Tetragonal Fe2Pt5Zn from first principles

Fe2Pt5Zn was built from Fe2Ni5Zn (I4/mmm) by replacing Ni by Pt.

How was it computed?
Structure relaxed by PBEsol in a DFT program. Also run on that structure: the hybrid HSE06. Relaxed separately: the machine-learned potential MACE-MPA-0 and r2SCAN.

Computing times, on virtual CPUs of a shared AMD EPYC server
Method | k-points | One run
PBEsol | 10×10×10 | 2 min on 1 CPU
r2SCAN | 10×10×10 | 53 s on 2 CPUs
HSE06 | 8×8×8 | 80 s on 16 CPUs
MACE-MPA-0 | n/a | under 1 s on 1 CPU
PBEsol+DMFT (w2dynamics) | 10×10×10 | not given
One run is the wall time to compute the 8-atom cell from scratch, at fixed geometry with those k-points, plus any analysis of its bands, orbitals and charges, which differs between methods. DMFT's k-points and times are for primitive cells, which can have fewer atoms, and one run covers its bands and all the iterations of its loop.

HSE06 tends to make a metal's bands too wide and its moments too large, so a GGA is often nearer to measurement. The density of states is a broadened average over interpolated bands, and can be 20% or more from the value at the Fermi level itself. Bulk Fe2Pt5Zn was computed with parallel spins. At its relaxed geometry under PBEsol, the lower of two antiparallel starts ends within 15 meV per magnetic atom, so the true order is left open.

Where are the atoms?
The crystal is tetragonal (I4/mmm). Its primitive cell in POSCAR format:
Fe2Pt5Zn
1.0
-3.8512 0 0
0 3.8512 0
1.9256 -1.9256 -7.5458
Fe Pt Zn
2 5 1
Direct
0.7487 0.7487 0.4974
0.2513 0.2513 0.5026
0 0 0
0.868 0.368 0.7361
0.132 0.632 0.2639
0.368 0.868 0.7361
0.632 0.132 0.2639
0.5 0.5 0

What does the calculation predict?
Formation energy (eV/atom): PBEsol gives −0.276, MACE-MPA-0 gives −0.305, r2SCAN gives −0.367
Spin moment per atom (μB): PBEsol gives 0.82, HSE06 gives 1.01, r2SCAN gives 0.94
Volume per atom (Å³): PBEsol gives 13.99, MACE-MPA-0 gives 14.64, r2SCAN gives 14.38
Bulk modulus (GPa): MACE-MPA-0 gives 209
Density of states at E_F (states/eV per atom): PBEsol gives 0.78, HSE06 gives 0.32, r2SCAN gives 0.61

It has no band gap in PBEsol, and the states at the Fermi level are mainly Pt d and Fe d. It has none in HSE06 either. Dynamical mean-field theory (PBEsol+DMFT in w2dynamics; U = 6.6 eV and J = 0.82 eV on Fe d) describes the paramagnet at 600 K. Such results depend on U and J. The paramagnet is a bad metal, in which d electrons of Fe scatter too strongly to form quasiparticles, so it has no mass enhancement. It has unscreened d moments of up to 2.5 μB.

What is known of its stability?
At 0 K, MACE-MPA-0 finds no imaginary vibration in a supercell of 32 atoms.